Trigonal Ta2Nb2CN3 from first principles

The starting structure is that of NbN (P6_3/mmc), with 1/4 of the N replaced by C and 1/2 of the Nb replaced by Ta in one ordered arrangement.

Our DFT code relaxed the cell in r2SCAN, with our DFT code's soft PAW datasets, plane waves to 500 eV, Gaussian smearing of 0.1 eV. A copy was also relaxed with PBEsol (our DFT code), the machine-learned potential SevenNet-0 and the hybrid HSE06 (our DFT code).

Computing times, on virtual CPUs of a shared AMD EPYC server
Method | k-points | One run
r2SCAN (our DFT code) | 14×14×4 | 55 s on 1 CPU
r2SCAN (VASP) | 14×14×4 | not given
PBEsol (our DFT code) | 14×14×4 | 24 s on 1 CPU
r2SCAN+SOC (our DFT code) | 14×14×4 | 2 min on 1 CPU
HSE06 (our DFT code) | 13×13×4 | 1.8 min on 8 CPUs
SevenNet-0 | n/a | under 1 s on 1 CPU
PBEsol+DMFT (w2dynamics) | 12×12×4 | not given
One run is the wall time to compute the 8-atom cell from scratch, at fixed geometry with those k-points, plus any analysis of its bands, orbitals and charges, which differs between methods. DMFT's k-points and times are for primitive cells, which can have fewer atoms, and one run covers its bands and all the iterations of its loop.

The formation energy's elemental references include diamond-cubic C. HSE06 tends to make a metal's bands too wide and its moments too large, so a GGA is often nearer to measurement. The density of states is a broadened average over interpolated bands, and can be 20% or more from the value at the Fermi level itself.

data_Ta2Nb2CN3
_symmetry_space_group_name_H-M 'P-3m1'
_symmetry_Int_Tables_number 164
_cell_length_a 3.113
_cell_length_b 3.113
_cell_length_c 10.522
_cell_angle_alpha 90
_cell_angle_beta 90
_cell_angle_gamma 120
loop_
_atom_site_label
_atom_site_fract_x
_atom_site_fract_y
_atom_site_fract_z
C1 0 0 0.5
N1 0 0 0
N2 0.6667 0.3333 0.2403
Nb1 0.3333 0.6667 0.3863
Ta1 0.3333 0.6667 0.1164

Formation energy (eV/atom): r2SCAN gives −0.970, PBEsol gives −0.992, SevenNet-0 gives −0.850, HSE06 gives −0.916
Bulk modulus (GPa): PBEsol gives 321, SevenNet-0 gives 284
Density of states within 0.4 eV of E_F (states/eV per atom): r2SCAN gives 0.36, PBEsol gives 0.37, HSE06 gives 0.30
Shear modulus (GPa): PBEsol gives 146, SevenNet-0 gives 89

At 0 K, PBEsol finds no imaginary vibration at the zone centre, though SevenNet-0 finds it unstable, with imaginary vibration in a supercell of 32 atoms (down to 95i cm⁻¹).